Relaxed structures: Mn2TeO6

A uniaxial stress strained Mn2TeO6 along [110]. Positive strain is tensile. Indices refer to the conventional cell of the ordered crystal (P42/mnm). The atoms and the rest of the lattice relaxed, so that the only stress is the imposed one.

Mn2TeO6 (P42/mnm), spin-polarized, relaxed in PBEsol (VASP):
{"group": "P4_2/mnm", "cell": {"a": 4.563, "c": 9.082}, "sites": [["Mn", "4e", 0, 0, 0.332], ["O", "4f", 0.1825, 0.8175, 0.5], ["O", "8j", 0.1983, 0.8017, 0.1766], ["Te", "2a", 0, 0, 0]]}

Mn2TeO6 (P42/mnm), -1% uniaxial strain along [110], spin-polarized, relaxed in PBEsol (VASP):
{"group": "Cmmm", "cell": {"a": 6.389, "b": 6.449, "c": 9.116}, "sites": [["Mn", "4k", 0, 0, 0.3317], ["Mn", "4l", 0, 0.5, 0.1682], ["O", "4g", 0.1823, 0.5, 0], ["O", "4j", 0, 0.1823, 0.5], ["O", "8n", 0, 0.1982, 0.1762], ["O", "8o", 0.1986, 0.5, 0.3235], ["Te", "2a", 0, 0, 0], ["Te", "2c", 0, 0.5, 0.5]]}

Mn2TeO6 (P42/mnm), -2% uniaxial strain along [110], spin-polarized, relaxed in PBEsol (VASP):
{"group": "Cmmm", "cell": {"a": 6.324, "b": 6.444, "c": 9.152}, "sites": [["Mn", "4k", 0, 0, 0.3313], ["Mn", "4l", 0, 0.5, 0.1683], ["O", "4g", 0.182, 0.5, 0], ["O", "4j", 0, 0.1821, 0.5], ["O", "8n", 0, 0.198, 0.1757], ["O", "8o", 0.1988, 0.5, 0.3236], ["Te", "2a", 0, 0, 0], ["Te", "2c", 0, 0.5, 0.5]]}

Mn2TeO6 (P42/mnm), -3% uniaxial strain along [110], spin-polarized, relaxed in PBEsol (VASP):
{"group": "Cmmm", "cell": {"a": 6.26, "b": 6.439, "c": 9.191}, "sites": [["Mn", "4k", 0, 0, 0.331], ["Mn", "4l", 0, 0.5, 0.1684], ["O", "4g", 0.1816, 0.5, 0], ["O", "4j", 0, 0.1819, 0.5], ["O", "8n", 0, 0.1979, 0.1752], ["O", "8o", 0.1987, 0.5, 0.3237], ["Te", "2a", 0, 0, 0], ["Te", "2c", 0, 0.5, 0.5]]}

Mn2TeO6 (P42/mnm), -3% uniaxial strain along [110], other dimensions held, spin-polarized, relaxed in PBEsol (VASP):
{"group": "Cmmm", "cell": {"a": 6.26, "b": 6.454, "c": 9.081}, "sites": [["Mn", "4k", 0, 0, 0.3313], ["Mn", "4l", 0, 0.5, 0.168], ["O", "4g", 0.1827, 0.5, 0], ["O", "4j", 0, 0.1826, 0.5], ["O", "8n", 0, 0.1979, 0.1751], ["O", "8o", 0.1992, 0.5, 0.3234], ["Te", "2a", 0, 0, 0], ["Te", "2c", 0, 0.5, 0.5]]}
